Relaxed structures: CaTiF5

In CaTiF5, one F atom in 20 (site 1 of 3) was replaced by O, S or Cl. All runs used one cell of 28 atoms, in which the atoms and the lattice relaxed.

CaTiF5 (C2/c), spin-polarized, relaxed in r2SCAN+rVV10:
{"group": "C2/c", "cell": {"a": 9.047, "b": 6.581, "c": 7.631, "beta": 114.82}, "sites": [["Ca", "4e", 0, 0.4573, 0.75], ["F", "4e", 0, 0.0971, 0.75], ["F", "8f", 0.0131, 0.3014, 0.4696], ["F", "8f", 0.2292, 0.0229, 0.1198], ["Ti", "4a", 0, 0, 0]]}

O substituting for F (site 1 of 3) in CaTiF5 (C2/c), 1 in 20, spin-polarized, relaxed in r2SCAN:
28
Lattice="0 -6.5477 0 1.2946 3.2739 6.9191 -9.0597 0 -0.0206" pbc="T T T"
Ti -4.58 -3.262 0.1
F -4.736 -5.234 0.226
F -0.185 -1.963 0.204
F -2.803 -3.394 0.723
F -7.362 -0.138 0.815
Ca -0.809 -3.541 1.727
O -5.339 -2.908 1.717
Ca -5.339 -0.347 1.717
F -0.809 0.635 1.727
F -3.315 -0.138 2.618
F -7.875 -3.394 2.711
F -5.941 1.313 3.208
Ti -6.097 -3.262 3.334
F -1.432 -1.963 3.25
Ti -1.631 0.019 3.473
F -1.854 -4.549 3.662
F -6.358 -1.328 3.658
F -4.502 -3.145 4.341
F 0.074 0.156 4.28
F -6.935 -3.861 5.144
Ca -2.433 -2.959 5.182
F -2.447 -0.587 5.208
Ca -6.95 0.315 5.171
F -4.88 0.129 6.011
F -0.397 -3.118 6.094
F -7.529 -1.275 6.69
F -3.025 1.946 6.695
Ti -7.752 -3.255 6.88

O substituting for F (site 1 of 3) in CaTiF5 (C2/c), 1 in 20, spin-polarized, relaxed in PBEsol:
28
Lattice="0 -6.5226 0 1.2919 3.2613 6.9159 -9.0319 0 -0.0223" pbc="T T T"
Ti -4.563 -3.246 0.1
F -4.716 -5.217 0.224
F -0.182 -1.955 0.204
F -2.784 -3.375 0.717
F -7.346 -0.136 0.82
Ca -0.806 -3.527 1.726
O -5.322 -2.901 1.715
Ca -5.322 -0.351 1.715
F -0.806 0.616 1.726
F -3.298 -0.136 2.61
F -7.86 -3.375 2.713
F -1.43 -1.955 3.249
F -5.928 1.306 3.206
Ti -6.08 -3.246 3.33
Ti -1.625 0.017 3.471
F -1.838 -4.534 3.659
F -6.337 -1.314 3.651
F -4.479 -3.129 4.33
F 0.071 0.155 4.28
F -6.905 -3.848 5.156
Ca -2.428 -2.949 5.18
F -2.448 -0.587 5.19
Ca -6.924 0.313 5.166
F -4.873 0.132 6.016
F -0.391 -3.106 6.089
F -7.514 -1.273 6.687
F -3.015 1.947 6.695
Ti -7.727 -3.244 6.875

O substituting for F (site 1 of 3) in CaTiF5 (C2/c), 1 in 20, spin-polarized, relaxed in r2SCAN+rVV10:
28
Lattice="0 -6.5221 0 1.2906 3.261 6.8928 -9.0328 0 -0.0203" pbc="T T T"
Ti -4.565 -3.25 0.096
F -4.734 -5.218 0.224
F -0.198 -1.957 0.201
F -2.79 -3.395 0.717
F -7.341 -0.15 0.821
Ca -0.806 -3.529 1.721
O -5.323 -2.892 1.71
Ca -5.323 -0.355 1.71
F -0.806 0.639 1.721
F -3.304 -0.15 2.6
F -7.856 -3.395 2.704
F -1.415 -1.957 3.24
F -5.912 1.304 3.197
Ti -6.081 -3.25 3.325
Ti -1.626 0.021 3.459
F -1.866 -4.527 3.642
F -6.355 -1.322 3.646
F -4.492 -3.121 4.337
F 0.072 0.171 4.272
F -6.912 -3.85 5.127
Ca -2.426 -2.944 5.163
F -2.443 -0.589 5.187
Ca -6.929 0.317 5.151
F -4.863 0.14 5.976
F -0.394 -3.09 6.062
F -7.489 -1.266 6.671
F -3 1.939 6.668
Ti -7.729 -3.24 6.855

O substituting for F (site 1 of 3) in CaTiF5 (C2/c), 1 in 20, spin-polarized, relaxed in HSE06:
28
Lattice="0 -6.5842 0 1.2951 3.2921 6.9449 -9.0792 0 -0.0177" pbc="T T T"
Ti -4.595 -3.279 0.115
F -4.731 -5.254 0.223
F -0.172 -1.967 0.206
F -2.82 -3.397 0.741
F -7.375 -0.125 0.807
Ca -0.811 -3.555 1.734
O -5.351 -2.956 1.725
Ca -5.351 -0.315 1.725
F -0.811 0.618 1.734
F -3.326 -0.125 2.644
F -7.882 -3.397 2.709
F -5.97 1.331 3.228
Ti -6.106 -3.279 3.336
F -1.45 -1.967 3.262
Ti -1.635 0.017 3.491
F -1.84 -4.588 3.687
F -6.35 -1.342 3.659
F -4.508 -3.173 4.335
F 0.078 0.138 4.286
F -6.955 -3.863 5.16
Ca -2.441 -2.985 5.204
F -2.452 -0.571 5.235
Ca -6.966 0.307 5.192
F -0.405 -3.154 6.127
F -4.899 0.119 6.06
F -7.566 -1.295 6.709
F -3.057 1.951 6.737
Ti -7.771 -3.276 6.905

S substituting for F (site 1 of 3) in CaTiF5 (C2/c), 1 in 20, spin-polarized, relaxed in r2SCAN:
28
Lattice="0 -6.5489 0 1.1346 3.2745 7.1758 -9.1261 0 0.199" pbc="T T T"
Ti -0.027 -6.51 0.058
F -4.655 -5.287 0.101
F -0.172 -1.934 0.326
F -2.712 -3.533 0.564
F -7.453 -0.014 1.107
Ca -0.857 -3.531 1.819
F -0.857 0.619 1.819
S -5.42 -2.803 1.918
Ca -5.42 0.133 1.918
F -3.388 -0.014 2.73
F -8.128 -3.533 3.273
F -1.542 -1.934 3.311
Ti -1.687 0.039 3.579
F -1.931 -4.519 3.72
F -6.186 1.262 3.736
Ti -6.375 -3.286 3.933
F -6.764 -1.475 4.382
F -0.049 0.198 4.49
F -4.736 -3.241 4.857
Ca -2.532 -2.992 5.285
F -2.56 -0.634 5.286
F -7.146 -3.908 5.727
Ca -7.174 0.282 5.728
F -4.97 0.033 6.155
F -0.53 -3.076 6.323
F -2.942 1.799 6.63
Ti -3.331 -0.012 7.08
F -7.775 -1.245 7.292

S substituting for F (site 1 of 3) in CaTiF5 (C2/c), 1 in 20, spin-polarized, relaxed in PBEsol:
28
Lattice="0 -6.5106 0 1.1361 3.2553 7.17 -9.099 0 0.1927" pbc="T T T"
Ti -0.025 -6.478 0.053
F -4.641 -5.259 0.106
F -0.174 -1.917 0.329
F -2.69 -3.517 0.576
F -7.438 -0.021 1.104
Ca -0.853 -3.516 1.817
F -0.853 0.555 1.817
S -5.403 -2.785 1.913
Ca -5.403 0.126 1.913
F -3.368 -0.021 2.722
F -8.116 -3.517 3.25
F -1.533 -1.917 3.305
Ti -1.681 0.032 3.58
F -1.913 -4.504 3.72
F -6.165 1.252 3.72
Ti -6.355 -3.257 3.91
F -6.756 -1.45 4.364
F -0.055 0.208 4.487
F -4.707 -3.208 4.836
Ca -2.536 -2.973 5.291
F -2.553 -0.622 5.262
F -7.116 -3.877 5.734
Ca -7.133 0.282 5.705
F -4.963 0.047 6.16
F -0.516 -3.048 6.316
F -2.914 1.805 6.632
Ti -3.315 -0.001 7.086
F -7.756 -1.248 7.276

S substituting for F (site 1 of 3) in CaTiF5 (C2/c), 1 in 20, spin-polarized, relaxed in r2SCAN+rVV10:
28
Lattice="0 -6.5181 0 1.1242 3.259 7.1459 -9.0959 0 0.2066" pbc="T T T"
Ti -0.029 -6.476 0.059
F -0.193 -1.925 0.32
F -2.695 -3.539 0.552
F -7.435 -0.035 1.128
Ca -0.856 -3.514 1.812
F -0.856 0.625 1.812
S -5.404 -2.799 1.916
Ca -5.404 0.131 1.916
F -3.373 -0.035 2.703
F -8.112 -3.539 3.279
F -1.519 -1.925 3.304
Ti -1.683 0.043 3.566
F -1.955 -4.492 3.694
F -6.161 1.248 3.736
Ti -6.361 -3.273 3.927
F -6.765 -1.463 4.362
F -0.057 0.225 4.489
F -4.731 -3.219 4.861
Ca -2.531 -2.974 5.261
F -2.563 -0.631 5.258
F -7.12 -3.89 5.719
Ca -7.153 0.285 5.716
F -4.953 0.04 6.116
F -0.531 -3.034 6.281
F -2.919 1.796 6.615
Ti -3.323 -0.014 7.05
F -3.523 -2.011 7.242
F -7.729 -1.233 7.283

S substituting for F (site 1 of 3) in CaTiF5 (C2/c), 1 in 20, spin-polarized, relaxed in HSE06:
28
Lattice="0 -6.587 0 1.143 3.2935 7.2 -9.1525 0 0.1932" pbc="T T T"
Ti -0.021 -6.557 0.056
F -4.665 -5.299 0.116
F -0.158 -1.942 0.328
F -2.741 -3.519 0.593
F -7.463 -0.006 1.083
Ca -0.858 -3.549 1.824
F -0.858 0.597 1.824
S -5.435 -2.818 1.921
Ca -5.435 0.135 1.921
F -3.406 -0.006 2.758
F -8.128 -3.519 3.248
F -1.559 -1.942 3.32
Ti -1.696 0.03 3.592
F -1.913 -4.563 3.746
F -6.204 1.288 3.725
Ti -6.382 -3.298 3.928
F -6.753 -1.486 4.389
F -0.046 0.168 4.488
F -4.737 -3.257 4.832
Ca -2.532 -3.022 5.314
F -2.561 -0.629 5.318
F -7.165 -3.922 5.723
Ca -7.194 0.272 5.728
F -4.99 0.036 6.209
F -0.528 -3.126 6.36
F -2.974 1.807 6.652
Ti -3.344 -0.005 7.113
F -7.814 -1.27 7.295

Cl substituting for F (site 1 of 3) in CaTiF5 (C2/c), 1 in 20, spin-polarized, relaxed in r2SCAN:
28
Lattice="0 -6.6258 0 1.1557 3.3129 7.2074 -9.1413 0 0.1744" pbc="T T T"
F -4.685 -5.368 0.103
Ti -0.028 0.024 0.078
F -0.183 -1.956 0.341
F -2.775 -3.578 0.678
F -7.46 -0.004 1.081
Ca -0.854 -3.576 1.824
F -0.854 0.629 1.824
Cl -5.424 -2.584 1.911
Ca -5.424 0.171 1.911
F -3.388 -0.004 2.741
F -8.074 -3.578 3.144
F -1.525 -1.956 3.306
Ti -1.679 0.024 3.57
F -1.891 -4.595 3.739
F -6.164 1.258 3.718
Ti -6.403 -3.358 4.011
F -6.74 -1.466 4.361
F -0.053 0.183 4.502
F -4.662 -3.27 4.732
Ca -2.505 -3.068 5.321
F -2.543 -0.68 5.271
Ca -7.188 0.245 5.708
F -7.15 -3.993 5.758
F -5.031 0.043 6.297
F -0.499 -3.13 6.353
F -2.954 1.847 6.668
Ti -3.29 -0.045 7.018
F -7.802 -1.282 7.29

Cl substituting for F (site 1 of 3) in CaTiF5 (C2/c), 1 in 20, spin-polarized, relaxed in PBEsol:
28
Lattice="0 -6.6106 0 1.1663 3.3053 7.1783 -9.1114 0 0.1554" pbc="T T T"
F -4.664 -5.358 0.096
Ti -0.026 0.021 0.073
F -0.174 -1.954 0.331
F -2.78 -3.554 0.697
F -7.431 -0.002 1.052
Ca -0.847 -3.565 1.814
F -0.847 0.626 1.814
Cl -5.403 -2.547 1.892
Ca -5.403 0.183 1.892
F -3.375 -0.002 2.732
F -8.027 -3.554 3.086
F -1.52 -1.954 3.297
Ti -1.669 0.021 3.555
F -1.861 -4.585 3.722
F -6.143 1.252 3.687
Ti -6.365 -3.348 3.96
F -6.695 -1.467 4.335
F -0.043 0.171 4.48
F -4.625 -3.275 4.669
Ca -2.486 -3.067 5.295
F -2.531 -0.679 5.255
F -7.109 -3.985 5.707
Ca -7.153 0.239 5.666
F -0.485 -3.134 6.326
F -5.015 0.031 6.293
F -2.945 1.838 6.627
Ti -3.274 -0.043 7.002
F -7.778 -1.28 7.24

Cl substituting for F (site 1 of 3) in CaTiF5 (C2/c), 1 in 20, spin-polarized, relaxed in r2SCAN+rVV10:
28
Lattice="0 -6.5952 0 1.152 3.2976 7.1774 -9.1083 0 0.1731" pbc="T T T"
F -4.68 -5.348 0.094
Ti -0.028 0.026 0.078
F -0.197 -1.949 0.334
F -2.758 -3.585 0.669
F -7.437 -0.023 1.093
Ca -0.851 -3.561 1.816
F -0.851 0.634 1.816
Cl -5.405 -2.581 1.903
Ca -5.405 0.165 1.903
F -3.372 -0.023 2.712
F -8.051 -3.585 3.136
F -1.504 -1.949 3.298
Ti -1.673 0.026 3.554
F -1.907 -4.57 3.717
F -6.129 1.248 3.711
Ti -6.38 -3.343 3.993
F -6.729 -1.45 4.322
F -0.057 0.204 4.498
F -4.646 -3.244 4.725
F -2.542 -0.678 5.242
Ca -2.496 -3.048 5.299
F -7.116 -3.975 5.74
Ca -7.161 0.249 5.684
F -0.492 -3.094 6.312
F -5.011 0.054 6.257
F -2.929 1.848 6.66
Ti -3.278 -0.045 6.989
F -7.75 -1.272 7.266

Cl substituting for F (site 1 of 3) in CaTiF5 (C2/c), 1 in 20, spin-polarized, relaxed in HSE06:
28
Lattice="0 -6.6591 0 1.1488 3.3296 7.2426 -9.1719 0 0.1889" pbc="T T T"
F -4.697 -5.371 0.134
Ti -0.027 0.016 0.079
F -0.173 -1.961 0.347
F -2.795 -3.564 0.7
F -7.481 0.006 1.08
Ca -0.859 -3.59 1.834
F -0.859 0.601 1.834
Cl -5.445 -2.589 1.929
Ca -5.445 0.173 1.929
F -3.409 0.006 2.777
F -8.096 -3.564 3.157
F -1.545 -1.961 3.321
Ti -1.691 0.016 3.59
F -6.193 1.288 3.723
F -1.883 -4.635 3.769
Ti -6.431 -3.371 4.043
F -6.751 -1.481 4.409
F -0.055 0.157 4.512
F -4.679 -3.285 4.741
F -2.553 -0.675 5.31
Ca -2.521 -3.099 5.353
Ca -7.221 0.23 5.747
F -7.189 -4.005 5.79
F -0.515 -3.172 6.399
F -5.063 0.045 6.359
F -2.991 1.848 6.691
Ti -3.31 -0.041 7.057
F -7.858 -1.306 7.331
